Monoclinic Pd2Au8Al from first principles

The starting structure is a calculated one from the Alexandria database (agm006034234).

How was it computed?
Our DFT code relaxed the cell in r2SCAN, with our DFT code's soft PAW datasets, plane waves to 500 eV, Gaussian smearing of 0.1 eV. That geometry also served for the hybrid HSE06 (our DFT code). A copy was also relaxed with PBEsol (our DFT code) and the machine-learned potential PET-MAD-S 1.6.

Computing times, on virtual CPUs of a shared AMD EPYC server
Method | k-points | One run
r2SCAN (our DFT code) | 9×9×6 | 2.5 min on 2 CPUs
r2SCAN (GPAW) | 9×9×6 | not given
PBEsol (our DFT code) | 9×9×6 | 85 s on 2 CPUs
HSE06 (our DFT code) | 9×9×6 | 1.7 min on 16 CPUs
HSEsol (our DFT code) | 9×9×6 | 1.8 min on 16 CPUs
PET-MAD-S 1.6 | n/a | under 1 s on 1 CPU
One run is the wall time to compute the 11-atom cell from scratch, at fixed geometry with those k-points, plus any analysis of its bands, orbitals and charges, which differs between methods.

HSE06 tends to make a metal's bands too wide and its moments too large, so a GGA is often nearer to measurement. The density of states is a broadened average over interpolated bands, and can be 20% or more from the value at the Fermi level itself.

Where are the atoms?
data_Pd2Au8Al
_symmetry_space_group_name_H-M 'C2/m'
_symmetry_Int_Tables_number 12
_cell_length_a 14.47
_cell_length_b 4.126
_cell_length_c 6.418
_cell_angle_alpha 90
_cell_angle_beta 106.5
_cell_angle_gamma 90
loop_
_atom_site_label
_atom_site_fract_x
_atom_site_fract_y
_atom_site_fract_z
Al1 0 0 0
Pd1 0.2751 0 0.3642
Au1 0.0923 0 0.4419
Au2 0.8216 0 0.0904
Au3 0.638 0 0.183
Au4 0.4555 0 0.2679

What does the calculation predict?
Property | r2SCAN | HSE06 | PBEsol | PET-MAD-S 1.6
Formation energy (eV/atom) | −0.147 | n/a | −0.159 | −0.130
Volume per atom (Å³) | 16.70 | n/a | 16.28 | 16.90
Bulk modulus (GPa) | n/a | n/a | n/a | 123
Density of states within 0.4 eV of E_F (states/eV per atom) | 0.34 | 0.28 | 0.36 | n/a
Highest phonon at Γ (cm⁻¹) | n/a | n/a | 199 | 181

It has no band gap in r2SCAN. It has none in HSE06 or HSEsol either. The force field EAM disagrees on the bulk modulus, giving 157 GPa.

What is known of its stability?
At 0 K, PBEsol finds no imaginary vibration at the zone centre.